Relaxed structures: SiGe

Films of SiGe with (11-20) faces were cut to different thicknesses. Hydrogen caps every broken bond. The in-plane lattice was held at the bulk's, and all atoms relaxed.

The (11-20) surface of SiGe (P63mc), 3.9 Å film, hydrogen-capped, relaxed in PBEsol (GPAW):
16
Lattice="6.4599 0 0 0 6.7776 0 0 0 17.4925" pbc="T T F"
H 3.337 1.86 6.527
H 0.107 4.917 6.527
H 6.382 1.836 6.557
H 3.152 4.942 6.557
Si 0.418 1.12 7.787
Ge 2.813 1.114 7.795
Si 3.648 5.658 7.787
Ge 6.043 5.663 7.795
Si 3.648 2.269 9.705
Ge 6.043 2.274 9.697
Si 0.418 4.509 9.705
Ge 2.813 4.503 9.697
H 3.152 1.553 10.935
H 6.382 5.225 10.935
H 0.107 1.528 10.966
H 3.337 5.249 10.966

The (11-20) surface of SiGe (P63mc), 5.9 Å film, hydrogen-capped, relaxed in PBEsol (GPAW):
20
Lattice="6.4599 0 0 0 6.7776 0 0 0 19.4427" pbc="T T F"
H 3.333 1.861 6.52
H 0.104 4.917 6.52
H 6.384 1.84 6.558
H 3.154 4.938 6.558
Si 0.416 1.123 7.791
Ge 2.815 1.118 7.794
Si 3.646 5.654 7.791
Ge 6.045 5.659 7.794
Si 3.642 2.263 9.721
Ge 6.051 2.265 9.721
Si 0.412 4.515 9.721
Ge 2.821 4.513 9.721
Ge 2.815 1.118 11.648
Ge 6.045 5.659 11.648
Si 0.416 1.123 11.652
Si 3.646 5.654 11.652
H 6.384 1.84 12.885
H 3.333 1.861 12.923
H 0.104 4.917 12.923
H 3.154 4.938 12.885

The (11-20) surface of SiGe (P63mc), 7.8 Å film, hydrogen-capped, relaxed in PBEsol (GPAW):
24
Lattice="6.4599 0 0 0 6.7776 0 0 0 21.3928" pbc="T T F"
H 3.334 1.865 6.519
H 0.104 4.912 6.519
H 6.384 1.841 6.555
H 3.154 4.937 6.555
Si 0.416 1.122 7.787
Ge 2.815 1.118 7.791
Si 3.646 5.656 7.787
Ge 6.045 5.66 7.791
Si 3.639 2.259 9.724
Ge 6.052 2.262 9.722
Si 0.409 4.518 9.724
Ge 2.822 4.516 9.722
Si 0.409 1.129 11.669
Ge 2.822 1.127 11.67
Si 3.639 5.648 11.669
Ge 6.052 5.651 11.67
Si 3.646 2.267 13.606
Ge 6.045 2.271 13.601
Si 0.416 4.511 13.606
Ge 2.815 4.507 13.601
H 3.154 1.548 14.838
H 6.384 5.23 14.838
H 0.104 1.524 14.874
H 3.334 5.254 14.874
